Relaxed structures: SnGeSe2

Biaxial strain was applied to SnGeSe2 in the (0001) plane. Positive strain is tensile. Indices refer to the conventional cell of the ordered crystal (R-3m). On the cubic axes of the simpler crystal in which Ge and Sn aren't told apart, (0001) is of the type {111}. The atoms and the rest of the lattice relaxed, so that the only stress is the imposed one.

SnGeSe2 (R-3m), -1% biaxial strain in the (0001) plane, relaxed in PBEsol (GPAW):
{"group": "R-3m", "cell": {"a": 4.017, "c": 20.18}, "sites": [["Ge", "3b", 0, 0, 0.5], ["Se", "6c", 0, 0, 0.2438], ["Sn", "3a", 0, 0, 0]]}

SnGeSe2 (R-3m), -0.5% biaxial strain in the (0001) plane, relaxed in PBEsol (GPAW):
{"group": "R-3m", "cell": {"a": 4.037, "c": 20.083}, "sites": [["Ge", "3b", 0, 0, 0.5], ["Se", "6c", 0, 0, 0.2438], ["Sn", "3a", 0, 0, 0]]}

SnGeSe2 (R-3m), +0.5% biaxial strain in the (0001) plane, relaxed in PBEsol (GPAW):
{"group": "R-3m", "cell": {"a": 4.078, "c": 19.888}, "sites": [["Ge", "3b", 0, 0, 0.5], ["Se", "6c", 0, 0, 0.2439], ["Sn", "3a", 0, 0, 0]]}

SnGeSe2 (R-3m), +1% biaxial strain in the (0001) plane, relaxed in PBEsol (GPAW):
{"group": "R-3m", "cell": {"a": 4.098, "c": 19.791}, "sites": [["Ge", "3b", 0, 0, 0.5], ["Se", "6c", 0, 0, 0.244], ["Sn", "3a", 0, 0, 0]]}

SnGeSe2 (R-3m), +1% biaxial strain in the (0001) plane, other dimensions held, relaxed in PBEsol (GPAW):
{"group": "R-3m", "cell": {"a": 4.098, "c": 19.986}, "sites": [["Ge", "3b", 0, 0, 0.5], ["Se", "6c", 0, 0, 0.244], ["Sn", "3a", 0, 0, 0]]}
